Relaxed structures: AgCuZn2

In AgCuZn2, every Zn atom was replaced by Al or Ga. Each began in the structure of AgCuZn2, and the atoms and the lattice relaxed within its symmetry.

AgCuZn2 (I-4m2), relaxed in LDA (VASP):
{"group": "I-4m2", "cell": {"a": 3.668, "c": 7.937}, "sites": [["Ag", "2d", 0, 0.5, 0.75], ["Cu", "2a", 0, 0, 0], ["Zn", "2b", 0, 0, 0.5], ["Zn", "2c", 0, 0.5, 0.25]]}

AgCuZn2 (I-4m2), relaxed in BEEF-vdW (VASP):
{"group": "I-4m2", "cell": {"a": 3.834, "c": 8.27}, "sites": [["Ag", "2d", 0, 0.5, 0.75], ["Cu", "2a", 0, 0, 0], ["Zn", "2b", 0, 0, 0.5], ["Zn", "2c", 0, 0.5, 0.25]]}

AgCuAl2 (I-4m2), relaxed in r2SCAN (our DFT code):
{"group": "I-4m2", "cell": {"a": 3.857, "c": 7.979}, "sites": [["Ag", "2d", 0, 0.5, 0.75], ["Al", "2b", 0, 0, 0.5], ["Al", "2c", 0, 0.5, 0.25], ["Cu", "2a", 0, 0, 0]]}

AgCuAl2 (I-4m2), relaxed in BEEF-vdW (VASP):
{"group": "I-4m2", "cell": {"a": 3.925, "c": 8.097}, "sites": [["Ag", "2d", 0, 0.5, 0.75], ["Al", "2b", 0, 0, 0.5], ["Al", "2c", 0, 0.5, 0.25], ["Cu", "2a", 0, 0, 0]]}

AgCuGa2 (I-4m2), unstable to distortion according to a learned potential, relaxed in PBEsol (our DFT code):
{"group": "I-4m2", "cell": {"a": 3.888, "c": 7.939}, "sites": [["Ag", "2d", 0, 0.5, 0.75], ["Cu", "2a", 0, 0, 0], ["Ga", "2b", 0, 0, 0.5], ["Ga", "2c", 0, 0.5, 0.25]]}

AgCuGa2 (I-4m2), unstable to distortion according to a learned potential, relaxed in LDA (VASP):
{"group": "I-4m2", "cell": {"a": 3.845, "c": 7.843}, "sites": [["Ag", "2d", 0, 0.5, 0.75], ["Cu", "2a", 0, 0, 0], ["Ga", "2b", 0, 0, 0.5], ["Ga", "2c", 0, 0.5, 0.25]]}

AgCuAl2 (I-4m2), held on the lattice of AgCuZn2, relaxed in r2SCAN (our DFT code):
{"group": "I-4m2", "cell": {"a": 3.729, "c": 8.083}, "sites": [["Ag", "2d", 0, 0.5, 0.75], ["Al", "2b", 0, 0, 0.5], ["Al", "2c", 0, 0.5, 0.25], ["Cu", "2a", 0, 0, 0]]}

AgCuAl2 (I-4m2), held on the lattice of AgCuZn2, relaxed in PBEsol (our DFT code):
{"group": "I-4m2", "cell": {"a": 3.709, "c": 8.028}, "sites": [["Ag", "2d", 0, 0.5, 0.75], ["Al", "2b", 0, 0, 0.5], ["Al", "2c", 0, 0.5, 0.25], ["Cu", "2a", 0, 0, 0]]}

AgCuAl2 (I-4m2), held on the lattice of AgCuZn2, relaxed in LDA (VASP):
{"group": "I-4m2", "cell": {"a": 3.668, "c": 7.938}, "sites": [["Ag", "2d", 0, 0.5, 0.75], ["Al", "2b", 0, 0, 0.5], ["Al", "2c", 0, 0.5, 0.25], ["Cu", "2a", 0, 0, 0]]}
